Computed properties of SrRuIrO6 (P312)

The starting structure is a calculated one from the Alexandria database (agm005092895).

Our DFT code relaxed the cell in PBEsol, with our DFT code's soft PAW datasets, plane waves to 420 eV, Gaussian smearing of 0.1 eV. A copy was also relaxed with the machine-learned potential SevenNet-l3i5.

Computing times, on virtual CPUs of a shared AMD EPYC server
Method | k-points | One run
PBEsol (our DFT code) | 7×7×6 | 62 s on 1 CPU
r2SCAN (our DFT code) | 7×7×6 | 59 s on 1 CPU
MGGAC (VASP) | 7×7×6 | not given
HSE06 (VASP) | 6×6×6 | not given
SevenNet-l3i5 | n/a | under 1 s on 1 CPU
PBEsol+DMFT (w2dynamics) | 6×8×8 | not given
One run is the wall time to compute the 9-atom cell from scratch, at fixed geometry with those k-points, plus any analysis of its bands, orbitals and charges, which differs between methods. HSE06 (VASP) takes its exact exchange from every second k-point along each axis. DMFT's k-points and times are for primitive cells, which can have fewer atoms, and one run covers its bands and all the iterations of its loop.

PBEsol often misses the gap of magnetic compounds like this one. The density of states is a broadened average over interpolated bands, and can be 20% or more from the value at the Fermi level itself. Bulk SrRuIrO6 was computed with parallel spins. At its relaxed geometry under PBEsol, the lower of two antiparallel starts ends within 15 meV per magnetic atom, so the true order is left open.

Property | PBEsol | SevenNet-l3i5
Formation energy (eV/atom) | −1.427 | −1.360
Spin moment per atom (μB) | 0.11 | n/a
Volume per atom (Å³) | 13.62 | 14.31
Bulk modulus (GPa) | 99 | 83
Density of states at E_F (states/eV per atom) | 0.46 | n/a
Shear modulus (GPa) | 37 | 30
Debye temperature from elasticity (K) | 336 | 302
Highest phonon at Γ (cm⁻¹) | 652 | 592

It has no band gap in PBEsol, and the states at the Fermi level are mainly O p, Ru d and Ir d. The hybrid HSE06 in our DFT code has no result, as its electronic state failed the program's own checks. Dynamical mean-field theory (PBEsol+DMFT in w2dynamics; U = 4.8 eV and J = 0.62 eV on Ru d; a static U of 8 eV on O p) describes the paramagnet at 600 K. Such results depend on U and J, and some true Mott insulators stay metals. The paramagnet is a metal whose quasiparticles are damped, so its mass enhancement is rough. It has a mass enhancement of 1.6 and unscreened d moments of up to 0.7 μB.

At 0 K, PBEsol finds no imaginary vibration at the zone centre.

Trigonal, P312 (No. 149), with a = 5.262 Å, c = 5.110 Å
O 6l (0.0019, 0.6171, 0.297)
Sr 1a (0, 0, 0)
Ru 1d (1/3, 2/3, 1/2)
Ir 1f (2/3, 1/3, 1/2)